Relaxed structures: Au3Ag2In

In Au3Ag2In, every Ag atom was replaced by Ni, Cu, Pd or Sn. Each began in the structure of Au3Ag2In, and the atoms and the lattice relaxed within its symmetry.

Au3Ag2In (P-6m2), relaxed in PBEsol (our DFT code):
{"group": "P-6m2", "cell": {"a": 2.964, "c": 13.974}, "sites": [["Ag", "2h", "1/3", "2/3", 0.3289], ["Au", "1c", "1/3", "2/3", 0], ["Au", "2i", "2/3", "1/3", 0.1656], ["In", "1f", "2/3", "1/3", 0.5]]}

Au3Ag2In (P-6m2), relaxed in rev-vdW-DF2 (VASP):
{"group": "P-6m2", "cell": {"a": 2.997, "c": 14.132}, "sites": [["Ag", "2h", "1/3", "2/3", 0.3279], ["Au", "1c", "1/3", "2/3", 0], ["Au", "2i", "2/3", "1/3", 0.1653], ["In", "1f", "2/3", "1/3", 0.5]]}

Au3Ag2In (P-6m2), relaxed in HISS (our DFT code):
{"group": "P-6m2", "cell": {"a": 3.015, "c": 14.071}, "sites": [["Ag", "2h", "1/3", "2/3", 0.3283], ["Au", "1c", "1/3", "2/3", 0], ["Au", "2i", "2/3", "1/3", 0.1646], ["In", "1f", "2/3", "1/3", 0.5]]}

Au3Ag2In (P-6m2), relaxed in AM05 (SIESTA):
{"group": "P-6m2", "cell": {"a": 2.946, "c": 14.128}, "sites": [["Ag", "2h", "1/3", "2/3", 0.3279], ["Au", "1c", "1/3", "2/3", 0], ["Au", "2i", "2/3", "1/3", 0.165], ["In", "1f", "2/3", "1/3", 0.5]]}

Au3Ni2In (P-6m2), unstable to distortion according to a learned potential, relaxed in r2SCAN (our DFT code):
{"group": "P-6m2", "cell": {"a": 2.911, "c": 12.995}, "sites": [["Au", "1c", "1/3", "2/3", 0], ["Au", "2i", "2/3", "1/3", 0.1866], ["In", "1f", "2/3", "1/3", 0.5], ["Ni", "2h", "1/3", "2/3", 0.3447]]}

Au3Ni2In (P-6m2), unstable to distortion according to a learned potential, relaxed in AM05 (SIESTA):
{"group": "P-6m2", "cell": {"a": 2.874, "c": 12.915}, "sites": [["Au", "1c", "1/3", "2/3", 0], ["Au", "2i", "2/3", "1/3", 0.1847], ["In", "1f", "2/3", "1/3", 0.5], ["Ni", "2h", "1/3", "2/3", 0.343]]}

Au3Cu2In (P-6m2), relaxed in PBEsol (our DFT code):
{"group": "P-6m2", "cell": {"a": 2.913, "c": 13.123}, "sites": [["Au", "1c", "1/3", "2/3", 0], ["Au", "2i", "2/3", "1/3", 0.1813], ["Cu", "2h", "1/3", "2/3", 0.337], ["In", "1f", "2/3", "1/3", 0.5]]}

Au3Cu2In (P-6m2), relaxed in AM05 (SIESTA):
{"group": "P-6m2", "cell": {"a": 2.9, "c": 13.187}, "sites": [["Au", "1c", "1/3", "2/3", 0], ["Au", "2i", "2/3", "1/3", 0.1802], ["Cu", "2h", "1/3", "2/3", 0.3364], ["In", "1f", "2/3", "1/3", 0.5]]}

Au3Pd2In (P-6m2), relaxed in PBEsol (our DFT code):
{"group": "P-6m2", "cell": {"a": 2.94, "c": 13.428}, "sites": [["Au", "1c", "1/3", "2/3", 0], ["Au", "2i", "2/3", "1/3", 0.1732], ["In", "1f", "2/3", "1/3", 0.5], ["Pd", "2h", "1/3", "2/3", 0.3409]]}

Au3Pd2In (P-6m2), relaxed in r2SCAN (our DFT code):
{"group": "P-6m2", "cell": {"a": 2.978, "c": 13.488}, "sites": [["Au", "1c", "1/3", "2/3", 0], ["Au", "2i", "2/3", "1/3", 0.1739], ["In", "1f", "2/3", "1/3", 0.5], ["Pd", "2h", "1/3", "2/3", 0.3421]]}

Au3Pd2In (P-6m2), relaxed in AM05 (SIESTA):
{"group": "P-6m2", "cell": {"a": 2.931, "c": 13.524}, "sites": [["Au", "1c", "1/3", "2/3", 0], ["Au", "2i", "2/3", "1/3", 0.1725], ["In", "1f", "2/3", "1/3", 0.5], ["Pd", "2h", "1/3", "2/3", 0.34]]}

Au3Sn2In (P-6m2), unstable to distortion according to a learned potential, relaxed in PBEsol (our DFT code):
{"group": "P-6m2", "cell": {"a": 3.264, "c": 14.194}, "sites": [["Au", "1c", "1/3", "2/3", 0], ["Au", "2i", "2/3", "1/3", 0.1456], ["In", "1f", "2/3", "1/3", 0.5], ["Sn", "2h", "1/3", "2/3", 0.2952]]}

Au3Sn2In (P-6m2), unstable to distortion according to a learned potential, relaxed in rev-vdW-DF2 (VASP):
{"group": "P-6m2", "cell": {"a": 3.381, "c": 13.903}, "sites": [["Au", "1c", "1/3", "2/3", 0], ["Au", "2i", "2/3", "1/3", 0.1456], ["In", "1f", "2/3", "1/3", 0.5], ["Sn", "2h", "1/3", "2/3", 0.2931]]}

Au3Sn2In (P-6m2), unstable to distortion according to a learned potential, relaxed in r2SCAN (our DFT code):
{"group": "P-6m2", "cell": {"a": 3.411, "c": 13.742}, "sites": [["Au", "1c", "1/3", "2/3", 0], ["Au", "2i", "2/3", "1/3", 0.1454], ["In", "1f", "2/3", "1/3", 0.5], ["Sn", "2h", "1/3", "2/3", 0.2908]]}

Au3Sn2In (P-6m2), unstable to distortion according to a learned potential, relaxed in HSE06 (our DFT code):
{"group": "P-6m2", "cell": {"a": 3.351, "c": 14.046}, "sites": [["Au", "1c", "1/3", "2/3", 0], ["Au", "2i", "2/3", "1/3", 0.1465], ["In", "1f", "2/3", "1/3", 0.5], ["Sn", "2h", "1/3", "2/3", 0.2943]]}

Au3Sn2In (P-6m2), unstable to distortion according to a learned potential, relaxed in HISS (our DFT code):
{"group": "P-6m2", "cell": {"a": 3.315, "c": 14.168}, "sites": [["Au", "1c", "1/3", "2/3", 0], ["Au", "2i", "2/3", "1/3", 0.1471], ["In", "1f", "2/3", "1/3", 0.5], ["Sn", "2h", "1/3", "2/3", 0.2952]]}

Au3Sn2In (P-6m2), unstable to distortion according to a learned potential, relaxed in AM05 (SIESTA) (doubtful: it relaxed to a cell whose proportions differ from the given one's by over 8%):
{"group": "P-6m2", "cell": {"a": 3.145, "c": 14.97}, "sites": [["Au", "1c", "1/3", "2/3", 0], ["Au", "2i", "2/3", "1/3", 0.1455], ["In", "1f", "2/3", "1/3", 0.5], ["Sn", "2h", "1/3", "2/3", 0.2987]]}

Au3Cu2In (P-6m2), held on the lattice of Au3Ag2In, relaxed in PBEsol (our DFT code):
{"group": "P-6m2", "cell": {"a": 2.964, "c": 13.974}, "sites": [["Au", "1c", "1/3", "2/3", 0], ["Au", "2i", "2/3", "1/3", 0.1812], ["Cu", "2h", "1/3", "2/3", 0.3331], ["In", "1f", "2/3", "1/3", 0.5]]}

Au3Cu2In (P-6m2), held on the lattice of Au3Ag2In, relaxed in r2SCAN (our DFT code):
{"group": "P-6m2", "cell": {"a": 3.003, "c": 14.096}, "sites": [["Au", "1c", "1/3", "2/3", 0], ["Au", "2i", "2/3", "1/3", 0.186], ["Cu", "2h", "1/3", "2/3", 0.3357], ["In", "1f", "2/3", "1/3", 0.5]]}

Au3Cu2In (P-6m2), held on the lattice of Au3Ag2In, relaxed in AM05 (SIESTA):
{"group": "P-6m2", "cell": {"a": 2.945, "c": 14.132}, "sites": [["Au", "1c", "1/3", "2/3", 0], ["Au", "2i", "2/3", "1/3", 0.1776], ["Cu", "2h", "1/3", "2/3", 0.3303], ["In", "1f", "2/3", "1/3", 0.5]]}
